Relaxed structures: ThNi2P2

The amount of Ba in ThNi2P2 was varied, by putting it in place of one Th atom in cells of 40 and 20 atoms. In each cell the atoms and the lattice relaxed.

ThNi2P2 (P4/nmm), relaxed in r2SCAN+rVV10:
{"group": "P4/nmm", "origin": 2, "cell": {"a": 4.095, "c": 8.932}, "sites": [["Ni", "2a", 0.25, 0.75, 0], ["Ni", "2c", 0.25, 0.25, 0.3893], ["P", "2b", 0.25, 0.75, 0.5], ["P", "2c", 0.25, 0.25, 0.1278], ["Th", "2c", 0.25, 0.25, 0.7534]]}

Ba substituting for Th in ThNi2P2 (P4/nmm), 12.5% Ba, relaxed in r2SCAN:
{"group": "I4mm", "cell": {"a": 8.231, "c": 18.052}, "sites": [["Ba", "2a", 0, 0, 0.6271], ["Ni", "2a", 0, 0, 0.4432], ["Ni", "2a", 0, 0, 0.9442], ["Ni", "4b", 0, 0.5, 0.4438], ["Ni", "8c", 0.2468, 0.2468, 0.0536], ["Ni", "8d", 0, 0.2539, 0.2504], ["Ni", "8d", 0, 0.2624, 0.7531], ["P", "2a", 0, 0, 0.3138], ["P", "2a", 0, 0, 0.8136], ["P", "4b", 0, 0.5, 0.3153], ["P", "8c", 0.2466, 0.2466, 0.187], ["P", "8d", 0, 0.2504, 0.9989], ["P", "8d", 0, 0.2521, 0.4993], ["Th", "2a", 0, 0, 0.126], ["Th", "4b", 0, 0.5, 0.1257], ["Th", "8c", 0.2499, 0.2499, 0.3734]]}

Ba substituting for Th in ThNi2P2 (P4/nmm), 12.5% Ba, relaxed in PBEsol:
{"group": "I4mm", "cell": {"a": 8.143, "c": 17.952}, "sites": [["Ba", "2a", 0, 0, 0.6264], ["Ni", "2a", 0, 0, 0.4422], ["Ni", "2a", 0, 0, 0.9429], ["Ni", "4b", 0, 0.5, 0.4428], ["Ni", "8c", 0.247, 0.247, 0.0551], ["Ni", "8d", 0, 0.2532, 0.2504], ["Ni", "8d", 0, 0.26, 0.7525], ["P", "2a", 0, 0, 0.3136], ["P", "2a", 0, 0, 0.8133], ["P", "4b", 0, 0.5, 0.3152], ["P", "8c", 0.2474, 0.2474, 0.1868], ["P", "8d", 0, 0.2504, 0.999], ["P", "8d", 0, 0.2517, 0.4995], ["Th", "2a", 0, 0, 0.1256], ["Th", "4b", 0, 0.5, 0.1254], ["Th", "8c", 0.2499, 0.2499, 0.374]]}

Ba substituting for Th in ThNi2P2 (P4/nmm), 12.5% Ba, relaxed in r2SCAN+rVV10:
{"group": "I4mm", "cell": {"a": 8.205, "c": 17.999}, "sites": [["Ba", "2a", 0, 0, 0.6271], ["Ni", "2a", 0, 0, 0.443], ["Ni", "2a", 0, 0, 0.9439], ["Ni", "4b", 0, 0.5, 0.4436], ["Ni", "8c", 0.2469, 0.2469, 0.0539], ["Ni", "8d", 0, 0.2539, 0.2504], ["Ni", "8d", 0, 0.2619, 0.7529], ["P", "2a", 0, 0, 0.3137], ["P", "2a", 0, 0, 0.8136], ["P", "4b", 0, 0.5, 0.3153], ["P", "8c", 0.2469, 0.2469, 0.1869], ["P", "8d", 0, 0.2504, 0.9989], ["P", "8d", 0, 0.2519, 0.4993], ["Th", "2a", 0, 0, 0.126], ["Th", "4b", 0, 0.5, 0.1257], ["Th", "8c", 0.2499, 0.2499, 0.3734]]}

Ba substituting for Th in ThNi2P2 (P4/nmm), 25% Ba, relaxed in r2SCAN:
{"group": "I4mm", "cell": {"a": 5.834, "c": 18.213}, "sites": [["Ba", "2a", 0, 0, 0.6261], ["Ni", "2a", 0, 0, 0.4428], ["Ni", "2a", 0, 0, 0.9427], ["Ni", "4b", 0, 0.5, 0.0511], ["Ni", "8c", 0.2337, 0.2337, 0.253], ["P", "2a", 0, 0, 0.3173], ["P", "2a", 0, 0, 0.8137], ["P", "4b", 0, 0.5, 0.1891], ["P", "8c", 0.247, 0.247, 0.9982], ["Th", "2a", 0, 0, 0.1253], ["Th", "4b", 0, 0.5, 0.3734]]}

Ba substituting for Th in ThNi2P2 (P4/nmm), 25% Ba, relaxed in PBEsol:
{"group": "I4mm", "cell": {"a": 5.77, "c": 18.078}, "sites": [["Ba", "2a", 0, 0, 0.6256], ["Ni", "2a", 0, 0, 0.4422], ["Ni", "2a", 0, 0, 0.9415], ["Ni", "4b", 0, 0.5, 0.0532], ["Ni", "8c", 0.2369, 0.2369, 0.2528], ["P", "2a", 0, 0, 0.3169], ["P", "2a", 0, 0, 0.8129], ["P", "4b", 0, 0.5, 0.1883], ["P", "8c", 0.2472, 0.2472, 0.9985], ["Th", "2a", 0, 0, 0.1252], ["Th", "4b", 0, 0.5, 0.3739]]}

Ba substituting for Th in ThNi2P2 (P4/nmm), 25% Ba, relaxed in r2SCAN+rVV10:
{"group": "I4mm", "cell": {"a": 5.815, "c": 18.153}, "sites": [["Ba", "2a", 0, 0, 0.6261], ["Ni", "2a", 0, 0, 0.4427], ["Ni", "2a", 0, 0, 0.9424], ["Ni", "4b", 0, 0.5, 0.0517], ["Ni", "8c", 0.2346, 0.2346, 0.253], ["P", "2a", 0, 0, 0.3172], ["P", "2a", 0, 0, 0.8135], ["P", "4b", 0, 0.5, 0.1888], ["P", "8c", 0.2471, 0.2471, 0.9983], ["Th", "2a", 0, 0, 0.1254], ["Th", "4b", 0, 0.5, 0.3734]]}
